Relaxed structures: BaMg2As2

Films of BaMg2As2 with (100) faces were cut to different thicknesses. Each has the bulk's composition, and bare surfaces. Indices refer to the conventional cell of the ordered crystal (I4/mmm). The in-plane lattice was held at the bulk's, and all atoms relaxed.

BaMg2As2 (I4/mmm), relaxed in HSE06:
{"group": "I4/mmm", "cell": {"a": 4.328, "c": 13.77}, "sites": [["As", "4e", 0, 0, 0.3638], ["Ba", "2a", 0, 0, 0], ["Mg", "4d", 0, 0.5, 0.25]]}

The (100) surface of BaMg2As2 (I4/mmm), 4.3 Å film, relaxed in HSE06:
10
Lattice="13.7704 0 0 0 4.328 0 0 0 15.1519" pbc="T T F"
Ba 0 0 5.724
As 2.36 2.164 6.08
As 11.411 2.164 6.08
Mg 3.643 0 6.581
Mg 10.128 0 6.581
Mg 3.243 2.164 8.571
Mg 10.528 2.164 8.571
As 4.526 0 9.072
As 9.245 0 9.072
Ba 6.885 2.164 9.428

The (100) surface of BaMg2As2 (I4/mmm), 4.3 Å film, relaxed in PBEsol:
10
Lattice="13.5153 0 0 0 4.3037 0 0 0 15.1519" pbc="T T F"
Ba 0 0 5.689
As 2.318 2.152 6.057
As 11.197 2.152 6.057
Mg 3.614 0 6.585
Mg 9.901 0 6.585
Mg 3.143 2.152 8.567
Mg 10.372 2.152 8.567
As 4.44 0 9.095
As 9.076 0 9.095
Ba 6.758 2.152 9.463

The (100) surface of BaMg2As2 (I4/mmm), 4.3 Å film, relaxed in r2SCAN:
10
Lattice="13.7941 0 0 0 4.3316 0 0 0 15.1519" pbc="T T F"
Ba 0 0 5.699
As 2.365 2.166 6.085
As 11.429 2.166 6.085
Mg 3.64 0 6.582
Mg 10.154 0 6.582
Mg 3.257 2.166 8.57
Mg 10.537 2.166 8.57
As 4.532 0 9.067
As 9.262 0 9.067
Ba 6.897 2.166 9.453

The (100) surface of BaMg2As2 (I4/mmm), 8.6 Å film, relaxed in HSE06:
20
Lattice="13.7704 0 0 0 4.328 0 0 0 19.4558" pbc="T T F"
As 2.149 2.164 6.234
As 11.622 2.164 6.234
Mg 3.416 0 6.44
Mg 10.354 0 6.44
Ba 6.885 2.164 7.364
Ba 0 0 7.503
As 4.951 0 8.632
As 8.82 0 8.632
Mg 3.355 2.164 8.587
Mg 10.416 2.164 8.587
As 1.935 2.164 10.824
As 11.836 2.164 10.824
Mg 3.53 0 10.868
Mg 10.24 0 10.868
Ba 6.885 2.164 11.953
Ba 0 0 12.092
Mg 3.469 2.164 13.016
Mg 10.301 2.164 13.016
As 4.736 0 13.221
As 9.034 0 13.221

The (100) surface of BaMg2As2 (I4/mmm), 8.6 Å film, relaxed in PBEsol:
20
Lattice="13.5153 0 0 0 4.3037 0 0 0 19.4558" pbc="T T F"
As 1.978 2.152 6.346
As 11.537 2.152 6.346
Mg 3.285 0 6.476
Mg 10.23 0 6.476
Ba 6.758 2.152 7.238
Ba 0 0 7.935
As 4.923 0 8.645
As 8.592 0 8.645
Mg 3.311 2.152 8.607
Mg 10.204 2.152 8.607
Mg 3.446 0 10.848
Mg 10.069 0 10.848
As 1.835 2.152 10.811
As 11.681 2.152 10.811
Ba 6.758 2.152 11.521
Ba 0 0 12.218
Mg 3.473 2.152 12.979
Mg 10.043 2.152 12.979
As 4.779 0 13.11
As 8.736 0 13.11

The (100) surface of BaMg2As2 (I4/mmm), 8.6 Å film, relaxed in r2SCAN:
20
Lattice="13.7941 0 0 0 4.3316 0 0 0 19.4558" pbc="T T F"
As 2.145 2.166 6.268
As 11.649 2.166 6.268
Mg 3.406 0 6.448
Mg 10.388 0 6.448
Ba 6.897 2.166 7.338
Ba 0 0 7.596
As 4.957 0 8.638
As 8.837 0 8.638
Mg 3.374 2.166 8.596
Mg 10.42 2.166 8.596
As 1.94 2.166 10.818
As 11.854 2.166 10.818
Mg 3.523 0 10.86
Mg 10.271 0 10.86
Ba 6.897 2.166 11.86
Ba 0 0 12.118
Mg 3.491 2.166 13.008
Mg 10.303 2.166 13.008
As 4.752 0 13.188
As 9.042 0 13.188

The (100) surface of BaMg2As2 (I4/mmm), 12.9 Å film, relaxed in HSE06:
30
Lattice="13.7704 0 0 0 4.328 0 0 0 23.7597" pbc="T T F"
As 2.073 2.164 6.306
As 11.697 2.164 6.306
Mg 3.335 0 6.455
Mg 10.436 0 6.455
Ba 6.885 2.164 7.168
Ba 0 0 7.909
As 5.004 0 8.613
As 8.767 0 8.613
Mg 3.369 2.164 8.584
Mg 10.402 2.164 8.584
Mg 3.436 0 10.796
Mg 10.335 0 10.796
As 1.9 2.164 10.781
As 11.871 2.164 10.781
Ba 6.885 2.164 11.216
Ba 0 0 12.544
As 4.986 0 12.978
As 8.785 0 12.978
Mg 3.45 2.164 12.964
Mg 10.321 2.164 12.964
As 1.881 2.164 15.146
As 11.889 2.164 15.146
Mg 3.517 0 15.176
Mg 10.254 0 15.176
Ba 6.885 2.164 15.851
Ba 0 0 16.592
Mg 3.551 2.164 17.305
Mg 10.22 2.164 17.305
As 4.812 0 17.454
As 8.958 0 17.454

The (100) surface of BaMg2As2 (I4/mmm), 12.9 Å film, relaxed in PBEsol:
30
Lattice="13.5153 0 0 0 4.3037 0 0 0 23.7597" pbc="T T F"
As 1.931 2.152 6.378
As 11.584 2.152 6.378
Mg 3.231 0 6.483
Mg 10.285 0 6.483
Ba 6.758 2.152 7.133
Ba 0 0 8.159
As 4.943 0 8.636
As 8.572 0 8.636
Mg 3.3 2.152 8.606
Mg 10.216 2.152 8.606
Mg 3.365 0 10.803
Mg 10.15 0 10.803
As 1.808 2.152 10.798
As 11.708 2.152 10.798
Ba 6.758 2.152 11.103
Ba 0 0 12.657
As 4.95 0 12.961
As 8.565 0 12.961
Mg 3.392 2.152 12.956
Mg 10.123 2.152 12.956
As 1.815 2.152 15.124
As 11.7 2.152 15.124
Mg 3.458 0 15.153
Mg 10.057 0 15.153
Ba 6.758 2.152 15.601
Ba 0 0 16.627
Mg 3.527 2.152 17.276
Mg 9.988 2.152 17.276
As 4.827 0 17.382
As 8.689 0 17.382

The (100) surface of BaMg2As2 (I4/mmm), 12.9 Å film, relaxed in r2SCAN:
30
Lattice="13.7941 0 0 0 4.3316 0 0 0 23.7597" pbc="T T F"
As 2.083 2.166 6.32
As 11.711 2.166 6.32
Mg 3.336 0 6.453
Mg 10.458 0 6.453
Ba 6.897 2.166 7.159
Ba 0 0 7.928
As 5.002 0 8.614
As 8.792 0 8.614
Mg 3.384 2.166 8.586
Mg 10.41 2.166 8.586
Mg 3.442 0 10.794
Mg 10.352 0 10.794
As 1.917 2.166 10.781
As 11.877 2.166 10.781
Ba 6.897 2.166 11.21
Ba 0 0 12.549
As 4.98 0 12.979
As 8.814 0 12.979
Mg 3.455 2.166 12.965
Mg 10.339 2.166 12.965
As 1.895 2.166 15.145
As 11.899 2.166 15.145
Mg 3.513 0 15.173
Mg 10.281 0 15.173
Ba 6.897 2.166 15.831
Ba 0 0 16.601
Mg 3.561 2.166 17.306
Mg 10.233 2.166 17.306
As 4.814 0 17.44
As 8.98 0 17.44

The (100) surface of BaMg2As2 (I4/mmm), 17.2 Å film, relaxed in HSE06:
40
Lattice="13.7704 0 0 0 4.328 0 0 0 28.0636" pbc="T T F"
As 2.055 2.164 6.314
As 11.716 2.164 6.314
Mg 3.314 0 6.449
Mg 10.457 0 6.449
Ba 6.885 2.164 7.121
Ba 0 0 7.991
As 5.011 0 8.599
As 8.76 0 8.599
Mg 3.367 2.164 8.576
Mg 10.404 2.164 8.576
Mg 3.422 0 10.783
Mg 10.348 0 10.783
As 1.893 2.164 10.773
As 11.878 2.164 10.773
Ba 6.885 2.164 11.085
Ba 0 0 12.692
Mg 3.437 2.164 12.946
Mg 10.333 2.164 12.946
As 5.005 0 12.959
As 8.765 0 12.959
Mg 3.448 0 15.118
Mg 10.322 0 15.118
As 1.88 2.164 15.105
As 11.891 2.164 15.105
Ba 6.885 2.164 15.371
Ba 0 0 16.978
As 4.992 0 17.29
As 8.778 0 17.29
Mg 3.463 2.164 17.281
Mg 10.308 2.164 17.281
Mg 3.519 0 19.487
Mg 10.252 0 19.487
As 1.875 2.164 19.465
As 11.896 2.164 19.465
Ba 6.885 2.164 20.073
Ba 0 0 20.943
Mg 3.571 2.164 21.615
Mg 10.199 2.164 21.615
As 4.831 0 21.75
As 8.94 0 21.75

The (100) surface of BaMg2As2 (I4/mmm), 17.2 Å film, relaxed in PBEsol:
40
Lattice="13.5153 0 0 0 4.3037 0 0 0 28.0636" pbc="T T F"
As 1.921 2.152 6.388
As 11.595 2.152 6.388
Mg 3.218 0 6.487
Mg 10.297 0 6.487
Ba 6.758 2.152 7.115
Ba 0 0 8.212
As 4.944 0 8.637
As 8.571 0 8.637
Mg 3.294 2.152 8.61
Mg 10.221 2.152 8.61
Mg 3.349 0 10.802
Mg 10.167 0 10.802
As 1.796 2.152 10.8
As 11.719 2.152 10.8
Ba 6.758 2.152 11.03
Ba 0 0 12.789
As 4.954 0 12.957
As 8.562 0 12.957
Mg 3.37 2.152 12.952
Mg 10.145 2.152 12.952
Mg 3.387 0 15.112
Mg 10.128 0 15.112
As 1.804 2.152 15.107
As 11.711 2.152 15.107
Ba 6.758 2.152 15.275
Ba 0 0 17.034
As 4.962 0 17.263
As 8.554 0 17.263
Mg 3.409 2.152 17.262
Mg 10.106 2.152 17.262
As 1.813 2.152 19.427
As 11.702 2.152 19.427
Mg 3.463 0 19.454
Mg 10.052 0 19.454
Ba 6.758 2.152 19.852
Ba 0 0 20.948
Mg 3.539 2.152 21.577
Mg 9.976 2.152 21.577
As 4.837 0 21.676
As 8.678 0 21.676

The (100) surface of BaMg2As2 (I4/mmm), 17.2 Å film, relaxed in r2SCAN:
40
Lattice="13.7941 0 0 0 4.3316 0 0 0 28.0636" pbc="T T F"
As 2.066 2.166 6.324
As 11.728 2.166 6.324
Mg 3.317 0 6.444
Mg 10.477 0 6.444
Ba 6.897 2.166 7.111
Ba 0 0 8
As 5.008 0 8.598
As 8.786 0 8.598
Mg 3.382 2.166 8.577
Mg 10.412 2.166 8.577
Mg 3.43 0 10.779
Mg 10.365 0 10.779
As 1.91 2.166 10.771
As 11.884 2.166 10.771
Ba 6.897 2.166 11.083
Ba 0 0 12.691
Mg 3.443 2.166 12.945
Mg 10.351 2.166 12.945
As 5 0 12.957
As 8.794 0 12.957
Mg 3.454 0 15.118
Mg 10.34 0 15.118
As 1.897 2.166 15.106
As 11.897 2.166 15.106
Ba 6.897 2.166 15.373
Ba 0 0 16.981
As 4.987 0 17.293
As 8.807 0 17.293
Mg 3.467 2.166 17.284
Mg 10.327 2.166 17.284
Mg 3.515 0 19.487
Mg 10.279 0 19.487
As 1.889 2.166 19.466
As 11.905 2.166 19.466
Ba 6.897 2.166 20.064
Ba 0 0 20.953
Mg 3.58 2.166 21.619
Mg 10.214 2.166 21.619
As 4.831 0 21.74
As 8.963 0 21.74
